Relaxed structures: Hf4ZrSe8Te2

One point defect at a time was put into Hf4ZrSe8Te2: Te-on-Se antisite (site 3 of 8); Se vacancy (site 5 of 8); Hf vacancy (site 2 of 4). The perfect cell has 45 atoms. Its lattice was held, and the atoms relaxed.

Hf4ZrSe8Te2 (P3m1), relaxed in r2SCAN+D3(BJ):
{"group": "P3m1", "cell": {"a": 3.796, "c": 31.649}, "sites": [["Hf", "1a", 0, 0, 0.1926], ["Hf", "1a", 0, 0, 0.5946], ["Hf", "1a", 0, 0, 0.8043], ["Hf", "1a", 0, 0, 0.9993], ["Se", "1b", "1/3", "2/3", 0.0479], ["Se", "1b", "1/3", "2/3", 0.4509], ["Se", "1b", "1/3", "2/3", 0.8529], ["Se", "1c", "2/3", "1/3", 0.1455], ["Se", "1c", "2/3", "1/3", 0.352], ["Se", "1c", "2/3", "1/3", 0.5475], ["Se", "1c", "2/3", "1/3", 0.7556], ["Se", "1c", "2/3", "1/3", 0.9507], ["Te", "1b", "1/3", "2/3", 0.2513], ["Te", "1b", "1/3", "2/3", 0.6533], ["Zr", "1a", 0, 0, 0.4015]]}

Hf4ZrSe8Te2 (P3m1), relaxed in rVV10:
{"group": "P3m1", "cell": {"a": 3.837, "c": 31.656}, "sites": [["Hf", "1a", 0, 0, 0.0008], ["Hf", "1a", 0, 0, 0.1956], ["Hf", "1a", 0, 0, 0.4053], ["Hf", "1a", 0, 0, 0.8076], ["Se", "1b", "1/3", "2/3", 0.0504], ["Se", "1b", "1/3", "2/3", 0.2453], ["Se", "1b", "1/3", "2/3", 0.4533], ["Se", "1b", "1/3", "2/3", 0.6489], ["Se", "1b", "1/3", "2/3", 0.8557], ["Se", "1c", "2/3", "1/3", 0.146], ["Se", "1c", "2/3", "1/3", 0.5482], ["Se", "1c", "2/3", "1/3", 0.9512], ["Te", "1c", "2/3", "1/3", 0.3455], ["Te", "1c", "2/3", "1/3", 0.7478], ["Zr", "1a", 0, 0, 0.5985]]}

Hf4ZrSe8Te2 (P3m1), relaxed in r2SCAN+D3(BJ)-ATM:
{"group": "P3m1", "cell": {"a": 3.802, "c": 31.858}, "sites": [["Hf", "1a", 0, 0, 0.0007], ["Hf", "1a", 0, 0, 0.1957], ["Hf", "1a", 0, 0, 0.4054], ["Hf", "1a", 0, 0, 0.8073], ["Se", "1b", "1/3", "2/3", 0.0489], ["Se", "1b", "1/3", "2/3", 0.244], ["Se", "1b", "1/3", "2/3", 0.4521], ["Se", "1b", "1/3", "2/3", 0.6477], ["Se", "1b", "1/3", "2/3", 0.8541], ["Se", "1c", "2/3", "1/3", 0.1475], ["Se", "1c", "2/3", "1/3", 0.5495], ["Se", "1c", "2/3", "1/3", 0.9524], ["Te", "1c", "2/3", "1/3", 0.3471], ["Te", "1c", "2/3", "1/3", 0.749], ["Zr", "1a", 0, 0, 0.5986]]}

A neutral Te-on-Se antisite (site 3 of 8) in Hf4ZrSe8Te2 (P3m1), 45-atom cell, relaxed in r2SCAN+D3(BJ):
{"group": "P31m", "cell": {"a": 6.575, "c": 31.649}, "sites": [["Hf", "3c", 0, 0.6666, 0.404], ["Hf", "3c", 0, 0.6667, 0.1956], ["Hf", "3c", 0, 0.6667, 0.0017], ["Hf", "3c", 0, 0.6671, 0.8095], ["Se", "1a", 0, 0, 0.0503], ["Se", "1a", 0, 0, 0.2443], ["Se", "1a", 0, 0, 0.451], ["Se", "1a", 0, 0, 0.8566], ["Se", "2b", "1/3", "2/3", 0.0503], ["Se", "2b", "1/3", "2/3", 0.2443], ["Se", "2b", "1/3", "2/3", 0.4511], ["Se", "2b", "1/3", "2/3", 0.6456], ["Se", "2b", "1/3", "2/3", 0.8566], ["Se", "3c", 0, 0.3294, 0.5466], ["Se", "3c", 0, "1/3", 0.1471], ["Se", "3c", 0, 0.3333, 0.9531], ["Te", "1a", 0, 0, 0.654], ["Te", "3c", 0, 0.3333, 0.3453], ["Te", "3c", 0, 0.3348, 0.7508], ["Zr", "3c", 0, 0.6615, 0.5955]]}

A neutral Te-on-Se antisite (site 3 of 8) in Hf4ZrSe8Te2 (P3m1), 45-atom cell, relaxed in rVV10:
{"group": "P31m", "cell": {"a": 6.646, "c": 31.656}, "sites": [["Hf", "3c", 0, 0.6666, 0.404], ["Hf", "3c", 0, 0.6667, 0.1955], ["Hf", "3c", 0, 0.6667, 0.0018], ["Hf", "3c", 0, 0.6672, 0.8097], ["Se", "1a", 0, 0, 0.0513], ["Se", "1a", 0, 0, 0.2451], ["Se", "1a", 0, 0, 0.4519], ["Se", "1a", 0, 0, 0.8577], ["Se", "2b", "1/3", "2/3", 0.0513], ["Se", "2b", "1/3", "2/3", 0.2451], ["Se", "2b", "1/3", "2/3", 0.4519], ["Se", "2b", "1/3", "2/3", 0.6466], ["Se", "2b", "1/3", "2/3", 0.8577], ["Se", "3c", 0, 0.3295, 0.5458], ["Se", "3c", 0, 0.3333, 0.146], ["Se", "3c", 0, 0.3333, 0.9522], ["Te", "1a", 0, 0, 0.6548], ["Te", "3c", 0, 0.3333, 0.3442], ["Te", "3c", 0, 0.3353, 0.75], ["Zr", "3c", 0, 0.6612, 0.5956]]}

A neutral Te-on-Se antisite (site 3 of 8) in Hf4ZrSe8Te2 (P3m1), 45-atom cell, relaxed in r2SCAN+D3(BJ)-ATM:
{"group": "P31m", "cell": {"a": 6.585, "c": 31.858}, "sites": [["Hf", "3c", 0, 0.6666, 0.404], ["Hf", "3c", 0, 0.6667, 0.1957], ["Hf", "3c", 0, 0.6667, 0.0018], ["Hf", "3c", 0, 0.667, 0.8095], ["Se", "1a", 0, 0, 0.0499], ["Se", "1a", 0, 0, 0.244], ["Se", "1a", 0, 0, 0.4506], ["Se", "1a", 0, 0, 0.8562], ["Se", "2b", "1/3", "2/3", 0.0499], ["Se", "2b", "1/3", "2/3", 0.244], ["Se", "2b", "1/3", "2/3", 0.4507], ["Se", "2b", "1/3", "2/3", 0.6451], ["Se", "2b", "1/3", "2/3", 0.8563], ["Se", "3c", 0, 0.3294, 0.5469], ["Se", "3c", 0, "1/3", 0.1475], ["Se", "3c", 0, 0.3333, 0.9535], ["Te", "1a", 0, 0, 0.6536], ["Te", "3c", 0, 0.3333, 0.3457], ["Te", "3c", 0, 0.3347, 0.7512], ["Zr", "3c", 0, 0.6615, 0.5955]]}

A neutral Se vacancy (site 5 of 8) in Hf4ZrSe8Te2 (P3m1), 45-atom cell, relaxed in r2SCAN+D3(BJ):
{"group": "P31m", "cell": {"a": 6.575, "c": 31.649}, "sites": [["Hf", "3c", 0, "1/3", 0.1956], ["Hf", "3c", 0, 0.3333, 0.0008], ["Hf", "3c", 0, 0.3334, 0.4047], ["Hf", "3c", 0, 0.3337, 0.8077], ["Se", "1a", 0, 0, 0.1471], ["Se", "1a", 0, 0, 0.9522], ["Se", "2b", "1/3", "2/3", 0.1471], ["Se", "2b", "1/3", "2/3", 0.5474], ["Se", "2b", "1/3", "2/3", 0.9522], ["Se", "3c", 0, 0.6667, 0.2443], ["Se", "3c", 0, 0.6667, 0.0494], ["Se", "3c", 0, 0.6668, 0.8547], ["Se", "3c", 0, 0.667, 0.4521], ["Se", "3c", 0, 0.6996, 0.6474], ["Te", "1a", 0, 0, 0.3462], ["Te", "1a", 0, 0, 0.7492], ["Te", "2b", "1/3", "2/3", 0.3462], ["Te", "2b", "1/3", "2/3", 0.7488], ["Zr", "3c", 0, 0.3863, 0.6013]]}

A neutral Se vacancy (site 5 of 8) in Hf4ZrSe8Te2 (P3m1), 45-atom cell, relaxed in rVV10:
{"group": "P31m", "cell": {"a": 6.646, "c": 31.656}, "sites": [["Hf", "3c", 0, "1/3", 0.1954], ["Hf", "3c", 0, 0.3333, 0.0009], ["Hf", "3c", 0, 0.3334, 0.4047], ["Hf", "3c", 0, 0.3338, 0.808], ["Se", "1a", 0, 0, 0.1459], ["Se", "1a", 0, 0, 0.9512], ["Se", "2b", "1/3", "2/3", 0.1459], ["Se", "2b", "1/3", "2/3", 0.5462], ["Se", "2b", "1/3", "2/3", 0.9512], ["Se", "3c", 0, 0.6667, 0.2452], ["Se", "3c", 0, 0.6667, 0.0504], ["Se", "3c", 0, 0.6668, 0.856], ["Se", "3c", 0, 0.6671, 0.453], ["Se", "3c", 0, 0.6991, 0.6481], ["Te", "1a", 0, 0, 0.345], ["Te", "1a", 0, 0, 0.7485], ["Te", "2b", "1/3", "2/3", 0.345], ["Te", "2b", "1/3", "2/3", 0.748], ["Zr", "3c", 0, 0.3866, 0.6011]]}

A neutral Se vacancy (site 5 of 8) in Hf4ZrSe8Te2 (P3m1), 45-atom cell, relaxed in r2SCAN+D3(BJ)-ATM:
{"group": "P31m", "cell": {"a": 6.585, "c": 31.858}, "sites": [["Hf", "3c", 0, "1/3", 0.1956], ["Hf", "3c", 0, 0.3333, 0.0009], ["Hf", "3c", 0, 0.3334, 0.4047], ["Hf", "3c", 0, 0.3336, 0.8076], ["Se", "1a", 0, 0, 0.1474], ["Se", "1a", 0, 0, 0.9526], ["Se", "2b", "1/3", "2/3", 0.1474], ["Se", "2b", "1/3", "2/3", 0.5478], ["Se", "2b", "1/3", "2/3", 0.9526], ["Se", "3c", 0, 0.6667, 0.244], ["Se", "3c", 0, 0.6667, 0.0491], ["Se", "3c", 0, 0.6668, 0.8543], ["Se", "3c", 0, 0.667, 0.4517], ["Se", "3c", 0, 0.7, 0.6471], ["Te", "1a", 0, 0, 0.3465], ["Te", "1a", 0, 0, 0.7495], ["Te", "2b", "1/3", "2/3", 0.3465], ["Te", "2b", "1/3", "2/3", 0.7491], ["Zr", "3c", 0, 0.3868, 0.6015]]}

A neutral Hf vacancy (site 2 of 4) in Hf4ZrSe8Te2 (P3m1), 45-atom cell, relaxed in r2SCAN+D3(BJ):
{"group": "P31m", "cell": {"a": 6.575, "c": 31.649}, "sites": [["Hf", "1a", 0, 0, 0.0052], ["Hf", "1a", 0, 0, 0.196], ["Hf", "1a", 0, 0, 0.4015], ["Hf", "2b", "1/3", "2/3", 0.0052], ["Hf", "2b", "1/3", "2/3", 0.196], ["Hf", "2b", "1/3", "2/3", 0.4015], ["Hf", "2b", "1/3", "2/3", 0.8241], ["Se", "3c", 0, 0.3239, 0.8616], ["Se", "3c", 0, 0.3318, 0.6402], ["Se", "3c", 0, 0.3333, 0.054], ["Se", "3c", 0, 0.3333, 0.4485], ["Se", "3c", 0, 0.3333, 0.2448], ["Se", "3c", 0, 0.6657, 0.5418], ["Se", "3c", 0, 0.6665, 0.9571], ["Se", "3c", 0, 0.6667, 0.1479], ["Te", "3c", 0, 0.5441, 0.7486], ["Te", "3c", 0, 0.6667, 0.3429], ["Zr", "1a", 0, 0, 0.5907], ["Zr", "2b", "1/3", "2/3", 0.5914]]}

A neutral Hf vacancy (site 2 of 4) in Hf4ZrSe8Te2 (P3m1), 45-atom cell, relaxed in rVV10:
{"group": "P31m", "cell": {"a": 6.646, "c": 31.656}, "sites": [["Hf", "1a", 0, 0, 0.0049], ["Hf", "1a", 0, 0, 0.1959], ["Hf", "1a", 0, 0, 0.4018], ["Hf", "2b", "1/3", "2/3", 0.005], ["Hf", "2b", "1/3", "2/3", 0.1959], ["Hf", "2b", "1/3", "2/3", 0.4018], ["Hf", "2b", "1/3", "2/3", 0.8241], ["Se", "3c", 0, 0.3206, 0.862], ["Se", "3c", 0, 0.3319, 0.6415], ["Se", "3c", 0, 0.3332, 0.0547], ["Se", "3c", 0, 0.3333, 0.2456], ["Se", "3c", 0, 0.3333, 0.4496], ["Se", "3c", 0, 0.6658, 0.5414], ["Se", "3c", 0, 0.6664, 0.9559], ["Se", "3c", 0, 0.6667, 0.1467], ["Te", "3c", 0, 0.5463, 0.7477], ["Te", "3c", 0, 0.6667, 0.3421], ["Zr", "1a", 0, 0, 0.5913], ["Zr", "2b", "1/3", "2/3", 0.5918]]}

A neutral Hf vacancy (site 2 of 4) in Hf4ZrSe8Te2 (P3m1), 45-atom cell, relaxed in r2SCAN+D3(BJ)-ATM:
{"group": "P31m", "cell": {"a": 6.585, "c": 31.858}, "sites": [["Hf", "1a", 0, 0, 0.0052], ["Hf", "1a", 0, 0, 0.196], ["Hf", "1a", 0, 0, 0.4015], ["Hf", "2b", "1/3", "2/3", 0.0053], ["Hf", "2b", "1/3", "2/3", 0.196], ["Hf", "2b", "1/3", "2/3", 0.4015], ["Hf", "2b", "1/3", "2/3", 0.8241], ["Se", "3c", 0, 0.325, 0.8615], ["Se", "3c", 0, 0.332, 0.6399], ["Se", "3c", 0, 0.3333, 0.0536], ["Se", "3c", 0, 0.3333, 0.4481], ["Se", "3c", 0, 0.3333, 0.2444], ["Se", "3c", 0, 0.6658, 0.5421], ["Se", "3c", 0, 0.6665, 0.9574], ["Se", "3c", 0, 0.6667, 0.1482], ["Te", "3c", 0, 0.5429, 0.749], ["Te", "3c", 0, 0.6667, 0.3433], ["Zr", "1a", 0, 0, 0.5907], ["Zr", "2b", "1/3", "2/3", 0.5913]]}
